Relaxed structures: AgCuGa2Se2Te2

In AgCuGa2Se2Te2, a fraction x of the Se atoms was replaced by S. Every composition used one cell of 8 atoms with 2 of these sites, and the atoms and the lattice relaxed.

AgCuGa2Se2Te2 (C2), relaxed in BEEF-vdW (VASP):
{"group": "C2", "cell": {"a": 8.613, "b": 11.858, "c": 6.067, "beta": 134.3}, "sites": [["Ag", "2a", 0, 0.9955, 0], ["Cu", "2b", 0, 0.7701, 0.5], ["Ga", "2a", 0, 0.5016, 0], ["Ga", "2b", 0, 0.2641, 0.5], ["Se", "4c", 0.231, 0.3781, 0.4663], ["Te", "4c", 0.2373, 0.6401, 0.9867]]}

AgCuGa2Se2Te2 (C2), relaxed in HISS (our DFT code):
{"group": "C2", "cell": {"a": 8.465, "b": 11.525, "c": 5.947, "beta": 134.23}, "sites": [["Ag", "2a", 0, 0.9951, 0], ["Cu", "2b", 0, 0.7703, 0.5], ["Ga", "2a", 0, 0.5014, 0], ["Ga", "2b", 0, 0.2649, 0.5], ["Se", "4c", 0.2248, 0.3784, 0.462], ["Te", "4c", 0.2388, 0.6395, 0.9936]]}

AgCuGa2Se2Te2 (C2), relaxed in LDA (CP2K):
{"group": "C2", "cell": {"a": 8.296, "b": 11.556, "c": 5.862, "beta": 134.46}, "sites": [["Ag", "2a", 0, 0.9927, 0], ["Cu", "2b", 0, 0.7724, 0.5], ["Ga", "2a", 0, 0.502, 0], ["Ga", "2b", 0, 0.2645, 0.5], ["Se", "4c", 0.2374, 0.3782, 0.4727], ["Te", "4c", 0.238, 0.6398, 0.9827]]}

AgCuGa2SeSTe2 (P1), relaxed in PBEsol (our DFT code):
8
Lattice="4.1185 -5.7359 -0.0093 4.0999 5.7225 0.0465 -4.0534 0.0269 4.1469" pbc="T T T"
Ga 4.125 -0.009 0.068
Te 2.093 1.618 0.134
S 4.11 -1.399 1.942
Ga 2.132 -2.678 2.086
Cu 1.942 3.197 2.142
Se 0.021 -1.379 2.2
Te 2.124 1.61 4.119
Ag 0.103 5.597 4.077

AgCuGa2SeSTe2 (P1), relaxed in r2SCAN (our DFT code):
8
Lattice="4.162 -5.7329 -0.0007 4.1499 5.7242 0.0596 -4.0887 0.026 4.1905" pbc="T T T"
Ga 4.171 -0.007 0.079
Te 2.135 1.624 0.12
S 4.14 -1.398 1.949
Ga 2.16 -2.671 2.117
Cu 1.969 3.189 2.174
Se 0.054 -1.376 2.259
Ag 0.118 5.594 4.133
Te 2.138 1.617 4.2

AgCuGa2SeSTe2 (P1), relaxed in BEEF-vdW (VASP):
8
Lattice="4.2683 -5.8389 0.0021 4.2433 5.8208 0.0627 -4.1845 0.0307 4.2649" pbc="T T T"
Ga 4.29 -0.008 0.079
Te 2.207 1.646 0.109
S 4.232 -1.411 1.99
Ga 2.221 -2.709 2.152
Cu 1.949 3.209 2.206
Se 0.064 -1.417 2.31
Ag 0.128 5.716 4.232
Te 2.203 1.643 4.274

AgCuGa2SeSTe2 (P1), relaxed in HISS (our DFT code):
8
Lattice="4.1951 -5.6879 0.0144 4.1714 5.6709 0.0668 -4.1043 0.0271 4.1826" pbc="T T T"
Ga 4.202 -0.016 0.094
Te 2.169 1.589 0.082
S 4.141 -1.379 1.955
Ga 2.194 -2.643 2.122
Cu 1.981 3.137 2.157
Se 0.112 -1.371 2.286
Te 2.137 1.599 4.228
Ag 0.099 5.572 4.161

AgCuGa2SeSTe2 (P1), relaxed in LDA (CP2K):
8
Lattice="4.0914 -5.7043 -0.009 4.0785 5.6949 0.0434 -4.0306 0.0237 4.1234" pbc="T T T"
Ga 4.099 -0.004 0.066
Te 2.08 1.612 0.13
S 4.085 -1.39 1.928
Ga 2.118 -2.662 2.073
Cu 1.936 3.193 2.129
Se 0.018 -1.371 2.185
Te 2.109 1.599 4.096
Ag 0.104 5.551 4.053

AgCuGa2S2Te2 (C2), relaxed in PBEsol (our DFT code):
{"group": "C2", "cell": {"a": 8.081, "b": 11.338, "c": 5.694, "beta": 133.63}, "sites": [["Ag", "2a", 0, 0.9786, 0], ["Cu", "2b", 0, 0.7863, 0.5], ["Ga", "2a", 0, 0.498, 0], ["Ga", "2b", 0, 0.2669, 0.5], ["S", "4c", 0.2274, 0.3783, 0.4607], ["Te", "4c", 0.2381, 0.6406, 0.9749]]}

AgCuGa2S2Te2 (C2), relaxed in HISS (our DFT code):
{"group": "C2", "cell": {"a": 8.249, "b": 11.213, "c": 5.765, "beta": 133.45}, "sites": [["Ag", "2a", 0, 0.982, 0], ["Cu", "2b", 0, 0.7825, 0.5], ["Ga", "2a", 0, 0.4971, 0], ["Ga", "2b", 0, 0.2684, 0.5], ["S", "4c", 0.2139, 0.3786, 0.45], ["Te", "4c", 0.2392, 0.6402, 0.9885]]}
